Computed properties of Rh2AlGa (Fm-3m)

This crystal was built from RhAl (Pm-3m) by making a 1 + 1 superlattice of Al and Ga (111) planes.

How was it computed?
We optimised the atoms and lattice with plane-wave r2SCAN in VASP, keeping the symmetry. We then ran the hybrid HSE06 (VASP) and RPA@r2SCAN (VASP) on the result. For comparison we relaxed it with the machine-learned potential PET-MAD-S 1.6.

Computing times, on virtual CPUs of a shared Intel Xeon server
Method | k-points | One run
r2SCAN (VASP) | 13×13×13 | not given
r2SCAN (GPAW) | 13×13×13 | 2.1 min on 2 CPUs
MS2 (GPAW) | 13×13×13 | 1.9 min on 2 CPUs
M11-L (VASP) | 13×13×13 | not given
HSE06 (VASP) | 12×12×12 | not given
HSEsol (VASP) | 12×12×12 | not given
RPA@r2SCAN (VASP) | n/a | not given
PET-MAD-S 1.6 | n/a | under 1 s on 1 CPU
PBEsol+DMFT (w2dynamics) | 10×10×10 | not given
One run is the wall time to compute the 4-atom cell from scratch, at fixed geometry with those k-points, plus any analysis of its bands, orbitals and charges, which differs between methods. HSE06 (VASP) takes its exact exchange from every second k-point along each axis. HSEsol (VASP) takes its exact exchange from every second k-point along each axis. The RPA's time for a cell covers about twenty starts of its program, on the primitive cell and several k-meshes, which count as one run. DMFT's k-points and times are for primitive cells, which can have fewer atoms, and one run covers its bands and all the iterations of its loop.

The RPA's numerical error is about 5 meV per atom in a crystal with a clear gap and 15 in one without, or at times three times that, so it doesn't resolve smaller differences. HSE06 tends to make a metal's bands too wide and its moments too large, so a GGA is often nearer to measurement. The density of states is a broadened average over interpolated bands, and can be 20% or more from the value at the Fermi level itself.

Where are the atoms?
The crystal is cubic (Fm-3m). Its primitive cell in JSON:
{"lattice_angstrom": [[2.1139, -3.6614, 0.0], [-2.1139, -3.6614, 0.0], [2.1139, 1.2205, -3.452]], "species": ["Ga", "Al", "Rh", "Rh"], "fractional": [[0.75, 0.5, 0.75], [0.25, 0.5, 0.25], [0.0, 0.0, 0.0], [0.5, 0.0, 0.5]]}

What does the calculation predict?
Property | Method and value
Formation energy (eV/atom) | r2SCAN gives −0.948, RPA@r2SCAN gives −0.913, PET-MAD-S 1.6 gives −0.951
Volume per atom (Å³) | r2SCAN gives 13.36, PET-MAD-S 1.6 gives 13.32
Bulk modulus (GPa) | PET-MAD-S 1.6 gives 182
Density of states within 0.4 eV of E_F (states/eV per atom) | r2SCAN gives 0.37, HSE06 gives 0.24

It has no band gap in r2SCAN, and the states at the Fermi level are mainly Rh d. It has none in HSE06 or HSEsol either. Dynamical mean-field theory (PBEsol+DMFT in w2dynamics; U = 4.5 eV and J = 0.67 eV on Rh d) describes the paramagnet at 600 K. Such results depend on U and J. The paramagnet is a Fermi liquid. It has a mass enhancement of 1.1 and no large unscreened d moment.

What is known of its stability?
At 0 K, PET-MAD-S 1.6 finds no imaginary vibration in a supercell of 32 atoms.